Relaxed structures: WMoS4

Biaxial strain was applied to WMoS4 in the (0001) plane. Positive strain is tensile. The atoms and the rest of the lattice relaxed, so that the only stress is the imposed one.

WMoS4 (P-3m1), relaxed in r2SCAN+D3(BJ)+SOC:
{"group": "P-3m1", "cell": {"a": 3.168, "c": 24.753}, "sites": [["Mo", "2d", "1/3", "2/3", 0.8753], ["S", "2d", "1/3", "2/3", 0.0619], ["S", "2d", "1/3", "2/3", 0.1875], ["S", "2d", "1/3", "2/3", 0.5623], ["S", "2d", "1/3", "2/3", 0.6883], ["W", "2d", "1/3", "2/3", 0.3747]]}

WMoS4 (P-3m1), -0.5% biaxial strain in the (0001) plane, relaxed in PBE+D3(BJ):
{"group": "P-3m1", "cell": {"a": 3.136, "c": 24.272}, "sites": [["Mo", "2d", "1/3", "2/3", 0.8753], ["S", "2d", "1/3", "2/3", 0.06], ["S", "2d", "1/3", "2/3", 0.1894], ["S", "2d", "1/3", "2/3", 0.5602], ["S", "2d", "1/3", "2/3", 0.6905], ["W", "2d", "1/3", "2/3", 0.3747]]}

WMoS4 (P-3m1), -0.5% biaxial strain in the (0001) plane, relaxed in r2SCAN+D3(BJ)+SOC:
{"group": "P-3m1", "cell": {"a": 3.152, "c": 24.799}, "sites": [["Mo", "2d", "1/3", "2/3", 0.8753], ["S", "2d", "1/3", "2/3", 0.0618], ["S", "2d", "1/3", "2/3", 0.1876], ["S", "2d", "1/3", "2/3", 0.5622], ["S", "2d", "1/3", "2/3", 0.6885], ["W", "2d", "1/3", "2/3", 0.3747]]}

WMoS4 (P-3m1), +0.5% biaxial strain in the (0001) plane, relaxed in PBE+D3(BJ):
{"group": "P-3m1", "cell": {"a": 3.168, "c": 24.192}, "sites": [["Mo", "2d", "1/3", "2/3", 0.8753], ["S", "2d", "1/3", "2/3", 0.0602], ["S", "2d", "1/3", "2/3", 0.1891], ["S", "2d", "1/3", "2/3", 0.5604], ["S", "2d", "1/3", "2/3", 0.6902], ["W", "2d", "1/3", "2/3", 0.3747]]}

WMoS4 (P-3m1), +0.5% biaxial strain in the (0001) plane, relaxed in r2SCAN+D3(BJ)+SOC:
{"group": "P-3m1", "cell": {"a": 3.184, "c": 24.708}, "sites": [["Mo", "2d", "1/3", "2/3", 0.8753], ["S", "2d", "1/3", "2/3", 0.062], ["S", "2d", "1/3", "2/3", 0.1874], ["S", "2d", "1/3", "2/3", 0.5624], ["S", "2d", "1/3", "2/3", 0.6882], ["W", "2d", "1/3", "2/3", 0.3747]]}

WMoS4 (P-3m1), +1% biaxial strain in the (0001) plane, relaxed in PBE+D3(BJ):
{"group": "P-3m1", "cell": {"a": 3.183, "c": 24.154}, "sites": [["Mo", "2d", "1/3", "2/3", 0.8753], ["S", "2d", "1/3", "2/3", 0.0603], ["S", "2d", "1/3", "2/3", 0.189], ["S", "2d", "1/3", "2/3", 0.5605], ["S", "2d", "1/3", "2/3", 0.6901], ["W", "2d", "1/3", "2/3", 0.3747]]}

WMoS4 (P-3m1), +1% biaxial strain in the (0001) plane, relaxed in r2SCAN+D3(BJ)+SOC:
{"group": "P-3m1", "cell": {"a": 3.199, "c": 24.663}, "sites": [["Mo", "2d", "1/3", "2/3", 0.8753], ["S", "2d", "1/3", "2/3", 0.0621], ["S", "2d", "1/3", "2/3", 0.1873], ["S", "2d", "1/3", "2/3", 0.5625], ["S", "2d", "1/3", "2/3", 0.6881], ["W", "2d", "1/3", "2/3", 0.3747]]}

WMoS4 (P-3m1), +1% biaxial strain in the (0001) plane, other dimensions held, relaxed in PBE+D3(BJ):
{"group": "P-3m1", "cell": {"a": 3.183, "c": 24.231}, "sites": [["Mo", "2d", "1/3", "2/3", 0.8753], ["S", "2d", "1/3", "2/3", 0.0605], ["S", "2d", "1/3", "2/3", 0.1889], ["S", "2d", "1/3", "2/3", 0.5607], ["S", "2d", "1/3", "2/3", 0.6899], ["W", "2d", "1/3", "2/3", 0.3747]]}

WMoS4 (P-3m1), +1% biaxial strain in the (0001) plane, other dimensions held, relaxed in r2SCAN+D3(BJ)+SOC:
{"group": "P-3m1", "cell": {"a": 3.199, "c": 24.753}, "sites": [["Mo", "2d", "1/3", "2/3", 0.8753], ["S", "2d", "1/3", "2/3", 0.0623], ["S", "2d", "1/3", "2/3", 0.1871], ["S", "2d", "1/3", "2/3", 0.5627], ["S", "2d", "1/3", "2/3", 0.6879], ["W", "2d", "1/3", "2/3", 0.3747]]}
